Relaxed structures: KErS2

In KErS2, one Er atom in 7 was replaced by Cd, La or Pb. All runs used one cell of 28 atoms, in which the atoms and the lattice relaxed.

KErS2 (R-3m), spin-polarized, relaxed in PBEsol:
{"group": "R-3m", "cell": {"a": 3.995, "c": 21.511}, "sites": [["Er", "3b", 0, 0, 0.5], ["K", "3a", 0, 0, 0], ["S", "6c", 0, 0, 0.2332]]}

KErS2 (R-3m), spin-polarized, relaxed in r2SCAN:
{"group": "R-3m", "cell": {"a": 4.014, "c": 21.838}, "sites": [["Er", "3b", 0, 0, 0.5], ["K", "3a", 0, 0, 0], ["S", "6c", 0, 0, 0.2334]]}

La substituting for Er in KErS2 (R-3m), 1 in 7, spin-polarized, relaxed in PBEsol:
{"group": "R-3", "cell": {"a": 10.62, "c": 21.679}, "sites": [["Er", "18f", 0.0452, 0.2349, 0.1668], ["K", "3a", 0, 0, 0], ["K", "18f", 0.0516, 0.239, 0.6662], ["La", "3b", 0, 0, 0.5], ["S", "6c", 0, 0, 0.2339], ["S", "18f", 0.0462, 0.2376, 0.8999], ["S", "18f", 0.05, 0.2493, 0.4317]]}

Pb substituting for Er in KErS2 (R-3m), 1 in 7, spin-polarized, relaxed in PBEsol:
{"group": "R-3", "cell": {"a": 10.572, "c": 21.678}, "sites": [["Er", "18f", 0.0454, 0.235, 0.1668], ["K", "3a", 0, 0, 0], ["K", "18f", 0.0493, 0.238, 0.6653], ["Pb", "3b", 0, 0, 0.5], ["S", "6c", 0, 0, 0.2348], ["S", "18f", 0.0481, 0.2387, 0.9003], ["S", "18f", 0.0487, 0.2447, 0.4323]]}

Pb substituting for Er in KErS2 (R-3m), 1 in 7, spin-polarized, relaxed in r2SCAN:
{"group": "R-3", "cell": {"a": 10.652, "c": 21.927}, "sites": [["Er", "18f", 0.0459, 0.8097, 0.6667], ["K", "3b", 0, 0, 0.5], ["K", "18f", 0.0506, 0.8132, 0.1654], ["Pb", "3a", 0, 0, 0], ["S", "6c", 0, 0, 0.2662], ["S", "18f", 0.0467, 0.8089, 0.4001], ["S", "18f", 0.05, 0.8024, 0.9316]]}
